Relaxed structures: Ga4PAsSb2

Biaxial strain was applied to Ga4PAsSb2 in the (001) plane. Positive strain is tensile. Indices refer to the conventional cell of the ordered crystal (Cm). The atoms and the rest of the lattice relaxed, so that the only stress is the imposed one.

Ga4PAsSb2 (Cm), -1% biaxial strain in the (001) plane, relaxed in PBE (VASP):
{"group": "Cm", "cell": {"a": 13.706, "b": 4.147, "c": 7.299, "beta": 99.64}, "sites": [["As", "2a", 0.1905, 0.5, 0.5727], ["Ga", "2a", 0.0058, 0.5, 0.523], ["Ga", "2a", 0.243, 0.5, 0.2656], ["Ga", "2a", 0.2601, 0, 0.7392], ["Ga", "2a", 0.4897, 0.5, 0.9745], ["P", "2a", 0.4369, 0, 0.8058], ["Sb", "2a", 0.1853, 0, 0.054], ["Sb", "2a", 0.4387, 0.5, 0.3151]]}

Ga4PAsSb2 (Cm), -2% biaxial strain in the (001) plane, relaxed in PBE (VASP):
{"group": "Cm", "cell": {"a": 13.568, "b": 4.105, "c": 7.34, "beta": 99.23}, "sites": [["As", "2a", 0.1906, 0.5, 0.5723], ["Ga", "2a", 0.0055, 0.5, 0.5234], ["Ga", "2a", 0.2428, 0.5, 0.2661], ["Ga", "2a", 0.2598, 0, 0.7393], ["Ga", "2a", 0.4895, 0.5, 0.9746], ["P", "2a", 0.437, 0, 0.8058], ["Sb", "2a", 0.1857, 0, 0.054], ["Sb", "2a", 0.4392, 0.5, 0.3146]]}

Ga4PAsSb2 (Cm), -3% biaxial strain in the (001) plane, relaxed in PBE (VASP):
{"group": "Cm", "cell": {"a": 13.43, "b": 4.064, "c": 7.384, "beta": 98.83}, "sites": [["As", "2a", 0.1907, 0.5, 0.5717], ["Ga", "2a", 0.005, 0.5, 0.5239], ["Ga", "2a", 0.2426, 0.5, 0.2666], ["Ga", "2a", 0.2594, 0, 0.7394], ["Ga", "2a", 0.4893, 0.5, 0.9748], ["P", "2a", 0.4372, 0, 0.8058], ["Sb", "2a", 0.1861, 0, 0.0538], ["Sb", "2a", 0.4397, 0.5, 0.3141]]}

Ga4PAsSb2 (Cm), -3% biaxial strain in the (001) plane, other dimensions held, relaxed in PBE (VASP):
{"group": "Cm", "cell": {"a": 13.43, "b": 4.064, "c": 7.252, "beta": 99.78}, "sites": [["As", "2a", 0.1906, 0.5, 0.5727], ["Ga", "2a", 0.0055, 0.5, 0.5236], ["Ga", "2a", 0.2424, 0.5, 0.2667], ["Ga", "2a", 0.2599, 0, 0.7395], ["Ga", "2a", 0.4893, 0.5, 0.9745], ["P", "2a", 0.4373, 0, 0.8057], ["Sb", "2a", 0.1858, 0, 0.0534], ["Sb", "2a", 0.4392, 0.5, 0.3139]]}
